Trigonal W2Mo3P3N2 from first principles

This crystal was derived from W2Mo3N5 (P-6m2; itself made from MoN by substitution) by replacing 60% of the N by P in an ordered pattern.

How was it computed?
Structure relaxed by PBE in the program VASP. Relaxed separately: the machine-learned potential SevenNet-0.

Computing times, on virtual CPUs of a shared server
Method | k-points | One run
PBE (VASP) | 13×13×2 | not given
r2SCAN (Quantum ESPRESSO) | 13×13×2 | 8 min on 12 CPUs
SevenNet-0 | n/a | under 1 s on 1 CPU
One run is the wall time to compute the 10-atom cell from scratch, at fixed geometry with those k-points, plus any analysis of its bands, orbitals and charges, which differs between methods.

The density of states is a broadened average over interpolated bands, and can be 20% or more from the value at the Fermi level itself. The formation energy's elemental references include orthorhombic P.

What does the calculation predict?
Property | Method and value
Formation energy (eV/atom) | PBE gives −0.338, SevenNet-0 gives −0.322
Volume per atom (Å³) | PBE gives 12.74, SevenNet-0 gives 13.09
Bulk modulus (GPa) | SevenNet-0 gives 246
Density of states within 0.4 eV of E_F (states/eV per atom) | PBE gives 0.51

It has no band gap in PBE, and the states at the Fermi level are mainly Mo d and W d.

What is known of its stability?
At 0 K, SevenNet-0 finds it unstable, with imaginary vibration in a supercell of 40 atoms (down to 154i cm⁻¹). Its PBE energy of mixing from W2Mo3N5 and W2Mo3P5 in the P-6m2 structure is +101 meV/atom.

Where are the atoms?
The crystal is trigonal (P3m1). Its primitive cell in POSCAR format:
W2Mo3P3N2
1.0
0 2.6553 1.5331
0 -2.6553 1.5331
15.6476 0 0
P N Mo W
3 2 3 2
Direct
0.6667 0.3333 0.6915
0.6667 0.3333 0.9097
0.6667 0.3333 0.2994
0.6667 0.3333 0.1041
0.6667 0.3333 0.4958
0 0 0.8007
0 0 0.0148
0 0 0.1906
0 0 0.5857
0 0 0.4078